Computed properties of ZrTiHf2C2N2 (P4/mmm)

ZrTiHf2C2N2 was built from TiHfCN (P4/mmm; itself made from TiN by substitution) by making a 1 + 1 superlattice of Ti and Zr (001) planes (on the ordered crystal's own axes).

r2SCAN: meta-GGA DFT (our DFT code), gave the structure
PBEsol: plane-wave DFT (our DFT code), relaxed for itself
MACE-MPA-0: machine-learned potential, relaxed for itself

Computing times, on virtual CPUs of a shared Intel Xeon (Granite Rapids) server
Method | k-points | One run
r2SCAN (our DFT code) | 11×11×4 | 93 s on 1 CPU
r2SCAN (VASP) | 11×11×4 | not given
PBEsol (our DFT code) | 11×11×4 | 63 s on 1 CPU
SCAN (VASP) | 11×11×4 | not given
MACE-MPA-0 | n/a | under 1 s on 1 CPU
One run is the wall time to compute the 8-atom cell from scratch, at fixed geometry with those k-points, plus any analysis of its bands, orbitals and charges, which differs between methods.

The density of states is a broadened average over interpolated bands, and can be 20% or more from the value at the Fermi level itself. The formation energy's elemental references include diamond-cubic C.

The crystal is tetragonal (P4/mmm). Its primitive cell in POSCAR format:
ZrTiHf2C2N2
1.0
3.2222 0 0
0 3.2222 0
0 0 9.0256
C N Zr Ti Hf
2 2 1 1 2
Direct
0 0 0.2576
0 0 0.7424
0.5 0.5 0
0.5 0.5 0.5
0 0 0
0 0 0.5
0.5 0.5 0.2613
0.5 0.5 0.7387

At 0 K, PBEsol finds no imaginary vibration at the zone centre.

Formation energy (eV/atom): r2SCAN gives −1.537, PBEsol gives −1.452, MACE-MPA-0 gives −1.401
Volume per atom (Å³): r2SCAN gives 11.71, PBEsol gives 11.47, MACE-MPA-0 gives 11.69
Bulk modulus (GPa): PBEsol gives 260, MACE-MPA-0 gives 275
Density of states within 0.4 eV of E_F (states/eV per atom): r2SCAN gives 0.26, PBEsol gives 0.27
Shear modulus (GPa): PBEsol gives 196, MACE-MPA-0 gives 190
Debye temperature from elasticity (K): PBEsol gives 648, MACE-MPA-0 gives 641

It has no band gap in r2SCAN.